Relaxed structures: MnAl2O4

Biaxial strain was applied to MnAl2O4 in the (001) plane. Positive strain is tensile. Indices refer to the conventional cell of the ordered crystal (Fd-3m). The atoms and the rest of the lattice relaxed, so that the only stress is the imposed one.

MnAl2O4 (Fd-3m), -0.8% biaxial strain in the (001) plane, spin-polarized, relaxed in r2SCAN (VASP):
{"group": "I4_1/amd", "origin": 2, "cell": {"a": 5.744, "c": 8.268}, "sites": [["Al", "8c", 0, 0, 0], ["Mn", "4b", 0, 0.25, 0.375], ["O", "16h", 0, 0.0312, 0.7677]]}

MnAl2O4 (Fd-3m), -0.8% biaxial strain in the (001) plane, spin-polarized, relaxed in PBEsol (Quantum ESPRESSO):
{"group": "I4_1/amd", "origin": 2, "cell": {"a": 5.743, "c": 8.265}, "sites": [["Al", "8c", 0, 0, 0], ["Mn", "4b", 0, 0.25, 0.375], ["O", "16h", 0, 0.0297, 0.767]]}

MnAl2O4 (Fd-3m), -1.6% biaxial strain in the (001) plane, spin-polarized, relaxed in r2SCAN (VASP):
{"group": "I4_1/amd", "origin": 2, "cell": {"a": 5.697, "c": 8.346}, "sites": [["Al", "8c", 0, 0, 0], ["Mn", "4b", 0, 0.25, 0.375], ["O", "16h", 0, 0.0296, 0.769]]}

MnAl2O4 (Fd-3m), -1.6% biaxial strain in the (001) plane, spin-polarized, relaxed in PBEsol (Quantum ESPRESSO):
{"group": "I4_1/amd", "origin": 2, "cell": {"a": 5.697, "c": 8.342}, "sites": [["Al", "8c", 0, 0, 0], ["Mn", "4b", 0, 0.25, 0.375], ["O", "16h", 0, 0.0282, 0.7683]]}

MnAl2O4 (Fd-3m), -2.4% biaxial strain in the (001) plane, spin-polarized, relaxed in r2SCAN (VASP):
{"group": "I4_1/amd", "origin": 2, "cell": {"a": 5.651, "c": 8.423}, "sites": [["Al", "8c", 0, 0, 0], ["Mn", "4b", 0, 0.25, 0.375], ["O", "16h", 0, 0.0279, 0.7703]]}

MnAl2O4 (Fd-3m), -2.4% biaxial strain in the (001) plane, spin-polarized, relaxed in PBEsol (Quantum ESPRESSO):
{"group": "I4_1/amd", "origin": 2, "cell": {"a": 5.651, "c": 8.418}, "sites": [["Al", "8c", 0, 0, 0], ["Mn", "4b", 0, 0.25, 0.375], ["O", "16h", 0, 0.0265, 0.7696]]}

MnAl2O4 (Fd-3m), -2.4% biaxial strain in the (001) plane, other dimensions held, spin-polarized, relaxed in r2SCAN (VASP):
{"group": "I4_1/amd", "origin": 2, "cell": {"a": 5.651, "c": 8.188}, "sites": [["Al", "8c", 0, 0, 0], ["Mn", "4b", 0, 0.25, 0.375], ["O", "16h", 0, 0.0297, 0.7681]]}

MnAl2O4 (Fd-3m), -2.4% biaxial strain in the (001) plane, other dimensions held, spin-polarized, relaxed in PBEsol (Quantum ESPRESSO):
{"group": "I4_1/amd", "origin": 2, "cell": {"a": 5.651, "c": 8.188}, "sites": [["Al", "8c", 0, 0, 0], ["Mn", "4b", 0, 0.25, 0.375], ["O", "16h", 0, 0.0283, 0.7675]]}
